Relaxed structures: SrCaMgPSb

One point defect at a time was put into SrCaMgPSb: Sr-on-Mg antisite; Mg-on-Sr antisite; Ca-on-Sr antisite. The perfect cell has 30 atoms. Its lattice was held, and the atoms relaxed.

SrCaMgPSb (Cc), relaxed in r2SCAN (VASP):
{"group": "Cc", "cell": {"a": 4.425, "b": 16.855, "c": 7.704, "beta": 90.0}, "sites": [["Ca", "4a", 0.0001, 0.0377, 0.8745], ["Mg", "4a", 0, 0.4036, 0.7058], ["P", "4a", 0.0001, 0.1651, 0.1196], ["Sb", "4a", 0.5, 0.0675, 0.58], ["Sr", "4a", 0.4998, 0.2838, 0.0007]]}

SrCaMgPSb (Cc), relaxed in PBEsol (VASP):
{"group": "Cc", "cell": {"a": 4.401, "b": 16.641, "c": 7.603, "beta": 90.0}, "sites": [["Ca", "4a", 0.0001, 0.0365, 0.8755], ["Mg", "4a", 0, 0.4037, 0.7056], ["P", "4a", 0, 0.1659, 0.1173], ["Sb", "4a", 0.5, 0.0694, 0.5834], ["Sr", "4a", 0.4999, 0.2829, 0.9988]]}

A neutral Sr-on-Mg antisite in SrCaMgPSb (Cc), 30-atom cell, relaxed in r2SCAN (VASP):
30
Lattice="4.4247 0 -7.704 -6.637 8.4277 0 6.637 8.4277 0" pbc="T T T"
Sr 2.15 4.773 -7.666
Sr 4.416 13.233 -7.67
Sb 0.007 7.304 -7.056
Sb 8.82 7.312 -7.103
Sb 4.452 7.32 -6.952
P 4.431 2.808 -6.882
P 2.215 11.222 -6.775
P 6.631 11.232 -6.727
Mg 2.238 1.642 -6.119
Mg -0.02 10.058 -6.137
Mg 4.42 10.076 -6.056
Ca -2.291 7.755 -4.849
Ca 2.269 7.811 -4.816
Ca 6.653 7.816 -4.769
Sr 4.522 3.676 -3.946
Sr 2.116 12.075 -3.871
Sr 0.005 3.527 -3.809
Sb -0.021 9.675 -3.271
Sb 2.249 1.134 -3.234
Sb 4.401 9.585 -3.185
P 2.399 5.494 -3.052
P -2.402 5.494 -3.02
P 0.001 14.116 -2.884
Sr 0.002 6.75 -2.286
Mg 4.424 6.794 -2.282
Mg 2.21 15.211 -2.257
Ca 6.639 9.022 -0.986
Ca -2.231 9.142 -0.94
Ca 2.226 9.162 -0.924
Sr 2.288 4.755 -0.03

A neutral Sr-on-Mg antisite in SrCaMgPSb (Cc), 30-atom cell, relaxed in PBEsol (VASP):
30
Lattice="4.4011 0 -7.603 -6.6017 8.3206 0 6.6017 8.3206 0" pbc="T T T"
Sr 2.14 4.692 -7.588
Sr 4.392 13.047 -7.582
Sb 8.77 7.185 -6.983
Sb 0.006 7.175 -6.933
P 4.409 2.781 -6.815
Sb 4.433 7.181 -6.835
P 2.203 11.081 -6.701
P 6.595 11.094 -6.652
Mg -0.022 9.924 -6.059
Mg 2.228 1.619 -6.04
Mg 4.398 9.943 -5.979
Ca -2.279 7.676 -4.775
Ca 2.256 7.736 -4.747
Ca 6.62 7.744 -4.695
Sr 4.506 3.656 -3.921
Sr 0.004 3.501 -3.772
Sr 2.098 11.945 -3.839
Sb 2.242 1.161 -3.161
Sb -0.023 9.581 -3.197
Sb 4.373 9.503 -3.114
P -2.378 5.42 -2.991
P 2.375 5.418 -3.036
P 0.001 13.938 -2.853
Sr 0.004 6.667 -2.259
Mg 4.391 6.717 -2.255
Mg 2.204 15.027 -2.222
Ca 6.603 8.883 -0.966
Ca -2.216 8.994 -0.918
Ca 2.211 9.022 -0.904
Sr 2.276 4.667 -0.062

A neutral Mg-on-Sr antisite in SrCaMgPSb (Cc), 30-atom cell, relaxed in r2SCAN (VASP):
30
Lattice="4.4247 0 -7.704 -6.637 8.4277 0 6.637 8.4277 0" pbc="T T T"
Sr 4.401 13.259 -7.652
Sb 0.027 7.267 -7.117
Sb 4.448 7.315 -7.103
Sb 8.8 7.304 -7.101
P 2.214 11.22 -6.794
P 4.424 2.747 -6.726
P 6.637 11.334 -6.537
Mg 0.018 10.034 -6.114
Mg 2.2 1.645 -6.001
Mg 4.419 10.091 -6.013
Ca 2.212 7.748 -4.83
Ca -2.2 7.785 -4.839
Ca 6.624 7.781 -4.768
Mg 0.008 4.155 -4.189
Sr 2.213 12.041 -3.873
Sr 4.42 3.565 -3.804
Sb 2.225 1.062 -3.199
Sb 0.029 9.529 -3.228
Sb 4.384 9.52 -3.193
P -2.089 5.509 -3.054
P 2.098 5.478 -3.056
P -0.013 14.026 -2.91
Mg 0.026 6.768 -2.282
Mg 4.362 6.766 -2.284
Mg 2.245 15.181 -2.3
Ca -2.191 9.07 -0.958
Ca 6.622 9.096 -0.991
Ca 2.207 9.189 -0.876
Sr 2.169 4.738 -0.032
Sr -2.147 4.752 -0.022

A neutral Mg-on-Sr antisite in SrCaMgPSb (Cc), 30-atom cell, relaxed in PBEsol (VASP):
30
Lattice="4.4011 0 -7.603 -6.6017 8.3206 0 6.6017 8.3206 0" pbc="T T T"
Sr 4.391 13.082 -7.558
Sb 0.03 7.16 -7.006
Sb 4.421 7.193 -6.987
Sb 8.753 7.183 -6.976
P 4.404 2.728 -6.666
P 2.202 11.101 -6.734
P 6.599 11.178 -6.479
Mg 0.022 9.91 -6.048
Mg 4.383 9.961 -5.956
Mg 2.197 1.622 -5.948
Ca -2.185 7.705 -4.77
Ca 2.201 7.665 -4.761
Ca 6.586 7.726 -4.703
Mg 0.007 3.878 -4.03
Sr 4.413 3.556 -3.781
Sr 2.187 11.926 -3.847
Sb 0.031 9.439 -3.171
Sb 2.199 1.13 -3.136
Sb 4.374 9.475 -3.125
P -2.096 5.434 -3.018
P 2.102 5.4 -3.025
P -0.012 13.87 -2.88
Mg 0.023 6.669 -2.268
Mg 2.241 15.004 -2.272
Mg 4.333 6.689 -2.25
Ca 6.589 8.944 -0.963
Ca -2.176 8.944 -0.948
Ca 2.19 9.051 -0.86
Sr 2.16 4.67 -0.055
Sr -2.152 4.682 -0.031

A neutral Ca-on-Sr antisite in SrCaMgPSb (Cc), 30-atom cell, relaxed in r2SCAN (VASP):
30
Lattice="4.4247 0 -7.704 -6.637 8.4277 0 6.637 8.4277 0" pbc="T T T"
Sr 2.221 4.786 -7.692
Sr 4.428 13.238 -7.669
Sb 0.01 7.303 -7.107
Sb 4.43 7.305 -7.098
Sb 8.834 7.303 -7.094
P 4.426 2.783 -6.778
P 2.213 11.227 -6.795
P 6.635 11.246 -6.695
Mg 2.213 1.64 -6.092
Mg 0.006 10.057 -6.124
Mg 4.418 10.073 -6.093
Ca -2.207 7.788 -4.828
Ca 2.212 7.778 -4.826
Ca 6.631 7.798 -4.812
Ca 0.001 3.605 -3.85
Sr 2.209 12.071 -3.859
Sr 4.428 3.629 -3.84
Sb 2.201 1.15 -3.231
Sb 0.009 9.549 -3.241
Sb 4.427 9.585 -3.223
P -2.181 5.59 -2.971
P 2.183 5.581 -2.979
P -0.003 14.071 -2.924
Mg 0.007 6.769 -2.29
Mg 4.399 6.791 -2.273
Mg 2.229 15.219 -2.279
Ca -2.203 9.077 -0.97
Ca 6.634 9.067 -0.971
Ca 2.206 9.114 -0.937
Sr 2.201 4.781 -0.01

A neutral Ca-on-Sr antisite in SrCaMgPSb (Cc), 30-atom cell, relaxed in PBEsol (VASP):
30
Lattice="4.4011 0 -7.603 -6.6017 8.3206 0 6.6017 8.3206 0" pbc="T T T"
Sr 4.406 13.054 -7.582
Sb 0.013 7.178 -6.989
Sb 4.407 7.182 -6.982
Sb 8.784 7.178 -6.972
P 4.403 2.756 -6.708
P 2.201 11.096 -6.724
P 6.6 11.114 -6.616
Mg 2.202 1.617 -6.013
Mg 0.008 9.926 -6.049
Mg 4.392 9.943 -6.014
Ca -2.194 7.709 -4.758
Ca 2.202 7.696 -4.756
Ca 6.594 7.723 -4.738
Ca 0 3.576 -3.807
Sr 4.409 3.599 -3.808
Sr 2.194 11.937 -3.827
Sb 2.19 1.169 -3.16
Sb 0.011 9.459 -3.176
Sb 4.401 9.495 -3.153
P -2.168 5.507 -2.951
P 2.17 5.494 -2.959
P -0.004 13.887 -2.897
Mg 0.009 6.686 -2.262
Mg 2.222 15.028 -2.254
Mg 4.37 6.706 -2.243
Ca -2.19 8.942 -0.952
Ca 6.598 8.926 -0.95
Ca 2.194 8.984 -0.915
Sr -2.193 4.707 -0.006
Sr 2.188 4.703 -0.028
